Crystal record: V2SiGe (P21)

This crystal was derived from RuGe (P213) by replacing Ru by V, then replacing 50% of the Ge by Si in an ordered pattern.

r2SCAN: meta-GGA DFT (our DFT code), gave the structure
HSE06: hybrid DFT (our DFT code), relaxed for itself
PBEsol: plane-wave DFT (our DFT code), relaxed for itself
PET-OMAD-S: machine-learned potential, relaxed for itself

Computing times, on virtual CPUs of a shared AMD EPYC server
Method | k-points | One run
r2SCAN (our DFT code) | 7×7×7 | 78 s on 1 CPU
r2SCAN (GPAW) | 7×7×7 | not given
PBEsol (our DFT code) | 7×7×7 | 52 s on 1 CPU
rMGGAC (VASP) | 7×7×7 | not given
LAK (VASP) | 7×7×7 | not given
HSE06 (our DFT code) | 6×6×6 | 89 s on 4 CPUs
PET-OMAD-S | n/a | under 1 s on 1 CPU
One run is the wall time to compute the 8-atom cell from scratch, at fixed geometry with those k-points, plus any analysis of its bands, orbitals and charges, which differs between methods.

HSE06 tends to make a metal's bands too wide and its moments too large, so a GGA is often nearer to measurement. The density of states is a broadened average over interpolated bands, and can be 20% or more from the value at the Fermi level itself. A review of the runs doubts the density of states from rMGGAC (VASP), as the run may have ended in a false, metastable or unconverged electronic or spin state.

data_V2SiGe
_symmetry_space_group_name_H-M 'P21'
_symmetry_Int_Tables_number 4
_cell_length_a 4.775
_cell_length_b 4.777
_cell_length_c 4.783
_cell_angle_alpha 90
_cell_angle_beta 90.78
_cell_angle_gamma 90
loop_
_atom_site_label
_atom_site_fract_x
_atom_site_fract_y
_atom_site_fract_z
Si1 0.3482 0.1551 0.5938
Ge1 0.1542 0.8472 0.0994
V1 0.3662 0.3602 0.1147
V2 0.8582 0.1375 0.3898

Property | r2SCAN | HSE06 | PBEsol | PET-OMAD-S
Formation energy (eV/atom) | −0.346 | −0.407 | −0.424 | −0.427
Volume per atom (Å³) | 13.63 | 13.44 | 13.44 | 13.43
Bulk modulus (GPa) | n/a | 185 | 181 | 171
Density of states within 0.4 eV of E_F (states/eV per atom) | 0.56 | 0.37 | 0.62 | n/a
Shear modulus (GPa) | n/a | 72 | 90 | 80
Debye temperature from elasticity (K) | n/a | 477 | 529 | 499

It has no band gap in r2SCAN, and the states at the Fermi level are mainly V d. It has none in HSE06 either.

At 0 K, r2SCAN finds no imaginary vibration at the zone centre. Its r2SCAN energy of mixing from VGe and VSi in the P213 structure is +11 meV/atom.